Relaxed structures: TaAs

In TaAs, a fraction x of the As atoms was replaced by P. Every composition used one cell of 8 atoms with 4 of these sites, and the atoms and the lattice relaxed.

TaAs (I41md), relaxed in PBE (our DFT code):
{"group": "I4_1md", "cell": {"a": 3.464, "c": 11.725}, "sites": [["As", "4a", 0, 0, 0.6676], ["Ta", "4a", 0, 0, 0.2498]]}

TaAs (I41md), relaxed in optB88-vdW (VASP):
{"group": "I4_1md", "cell": {"a": 3.474, "c": 11.761}, "sites": [["As", "4a", 0, 0, 0.6676], ["Ta", "4a", 0, 0, 0.2498]]}

TaAs (I41md), relaxed in r2SCAN+D3(BJ) (our DFT code):
{"group": "I4_1md", "cell": {"a": 3.43, "c": 11.626}, "sites": [["As", "4a", 0, 0, 0.6675], ["Ta", "4a", 0, 0, 0.2499]]}

Ta2AsP (Pc), relaxed in PBE (our DFT code):
{"group": "Pc", "cell": {"a": 4.813, "b": 4.812, "c": 6.26, "beta": 112.59}, "sites": [["As", "2a", 0.9132, 0.3776, 0.3324], ["P", "2a", 0.4206, 0.1272, 0.8368], ["Ta", "2a", 0.0071, 0.1197, 0.0009], ["Ta", "2a", 0.4939, 0.3684, 0.4994]]}

Ta2AsP (Pc), relaxed in optB88-vdW (VASP):
{"group": "Pc", "cell": {"a": 4.826, "b": 4.825, "c": 6.279, "beta": 112.58}, "sites": [["As", "2a", 0.9132, 0.3776, 0.3324], ["P", "2a", 0.4206, 0.1272, 0.8367], ["Ta", "2a", 0.0072, 0.1197, 0.001], ["Ta", "2a", 0.4939, 0.3684, 0.4995]]}

Ta2AsP (Pc), relaxed in r2SCAN+D3(BJ) (our DFT code):
{"group": "Pc", "cell": {"a": 4.77, "b": 4.769, "c": 6.21, "beta": 112.57}, "sites": [["As", "2a", 0.9136, 0.3773, 0.3326], ["P", "2a", 0.4201, 0.127, 0.8364], ["Ta", "2a", 0.0066, 0.1201, 0.001], ["Ta", "2a", 0.4945, 0.3689, 0.4997]]}

Ta4AsP3 (C2), relaxed in PBE (our DFT code):
{"group": "C2", "cell": {"a": 4.766, "b": 11.485, "c": 4.765, "beta": 90.33}, "sites": [["As", "2b", 0, 0.4158, 0.5], ["P", "2a", 0, 0.9182, 0], ["P", "4c", 0.2478, 0.1674, 0.7478], ["Ta", "2a", 0, 0.5027, 0], ["Ta", "2b", 0, 0.0022, 0.5], ["Ta", "4c", 0.2442, 0.7479, 0.7557]]}

TaP (I41md), relaxed in PBE (our DFT code):
{"group": "I4_1md", "cell": {"a": 3.338, "c": 11.4}, "sites": [["P", "4a", 0, 0, 0.6672], ["Ta", "4a", 0, 0, 0.2502]]}

TaP (I41md), relaxed in optB88-vdW (VASP):
{"group": "I4_1md", "cell": {"a": 3.347, "c": 11.436}, "sites": [["P", "4a", 0, 0, 0.6672], ["Ta", "4a", 0, 0, 0.2502]]}
